ScCd2SbO6 (Fm-3m)

The starting structure is that of ScPb2TaO6 (Fm-3m), with Ta replaced by Sb and Pb replaced by Cd.

Method
PBE: plane-wave DFT (VASP), gave the structure
MACE-MPA-0: machine-learned potential, relaxed for itself
r2SCAN: meta-GGA DFT (our DFT code), at the PBE geometry
PBEsol: plane-wave DFT (our DFT code), relaxed for itself

Computing times, on virtual CPUs of a shared Intel Xeon (Granite Rapids) server
Method | k-points | One run
PBE (VASP) | 7×7×7 | not given
PBEsol (our DFT code) | 7×7×7 | 10 s on 1 CPU
r2SCAN (our DFT code) | 7×7×7 | 13 s on 1 CPU
MACE-MPA-0 | n/a | under 1 s on 1 CPU
One run is the wall time to compute the 10-atom cell from scratch, at fixed geometry with those k-points, plus any analysis of its bands, orbitals and charges, which differs between methods.

A machine-learned potential finds that this structure, once disturbed, distorts and gains at least 254 meV per atom. The density of states is a broadened average over interpolated bands, and can be 20% or more from the value at the Fermi level itself. The orbitals' densities at the program's own Fermi level add up to more than the PBE density of states. Two such values in three are over 10% too low, and some by half.

Structure
Cubic, Fm-3m (No. 225), with a = 8.044 Å
O 24e (0, 0, 0.255)
Sc 4a (0, 0, 0)
Cd 8c (1/4, 1/4, 1/4)
Sb 4b (0, 0, 1/2)

Properties
Method | Band gap (eV) | Formation energy (eV/atom) | Volume per atom (Å³) | Density of states at E_F (states/eV per atom)
PBE | 0.00 | −1.601 | 13.01 | 0.04
MACE-MPA-0 | n/a | n/a | 12.98 | n/a
r2SCAN | 0.19 | n/a | n/a | n/a
PBEsol | 0.00 | −1.630 | 12.50 | 0.04

It has no band gap in PBE, and the states at the Fermi level are mainly O p.

Stability
At 0 K, MACE-MPA-0 finds it unstable, with imaginary vibration at the zone centre (down to 271i cm⁻¹).